Relaxed structures: MgSe

A uniaxial stress strained MgSe along [110]. Positive strain is tensile. The atoms and the rest of the lattice relaxed, so that the only stress is the imposed one.

MgSe (Fm-3m), -0.75% uniaxial strain along [110], relaxed in PBE:
{"group": "Immm", "cell": {"a": 3.866, "b": 3.901, "c": 5.518}, "sites": [["Mg", "2a", 0, 0, 0], ["Se", "2c", 0, 0, 0.5]]}

MgSe (Fm-3m), -0.75% uniaxial strain along [110], relaxed in r2SCAN:
{"group": "Immm", "cell": {"a": 3.84, "b": 3.875, "c": 5.482}, "sites": [["Mg", "2a", 0, 0, 0], ["Se", "2c", 0, 0, 0.5]]}

MgSe (Fm-3m), +0.75% uniaxial strain along [110], relaxed in PBE:
{"group": "Immm", "cell": {"a": 3.889, "b": 3.924, "c": 5.498}, "sites": [["Mg", "2a", 0, 0, 0], ["Se", "2c", 0, 0, 0.5]]}

MgSe (Fm-3m), +0.75% uniaxial strain along [110], relaxed in r2SCAN:
{"group": "Immm", "cell": {"a": 3.864, "b": 3.898, "c": 5.462}, "sites": [["Mg", "2a", 0, 0, 0], ["Se", "2c", 0, 0, 0.5]]}

MgSe (Fm-3m), +1.5% uniaxial strain along [110], relaxed in PBE:
{"group": "Immm", "cell": {"a": 3.884, "b": 3.953, "c": 5.488}, "sites": [["Mg", "2a", 0, 0, 0], ["Se", "2c", 0, 0, 0.5]]}

MgSe (Fm-3m), +1.5% uniaxial strain along [110], relaxed in r2SCAN:
{"group": "Immm", "cell": {"a": 3.86, "b": 3.927, "c": 5.451}, "sites": [["Mg", "2a", 0, 0, 0], ["Se", "2c", 0, 0, 0.5]]}

MgSe (Fm-3m), +1.5% uniaxial strain along [110], other dimensions held, relaxed in PBE:
{"group": "Immm", "cell": {"a": 3.895, "b": 3.953, "c": 5.508}, "sites": [["Mg", "2a", 0, 0, 0], ["Se", "2c", 0, 0, 0.5]]}

MgSe (Fm-3m), +1.5% uniaxial strain along [110], other dimensions held, relaxed in r2SCAN:
{"group": "Immm", "cell": {"a": 3.869, "b": 3.927, "c": 5.472}, "sites": [["Mg", "2a", 0, 0, 0], ["Se", "2c", 0, 0, 0.5]]}
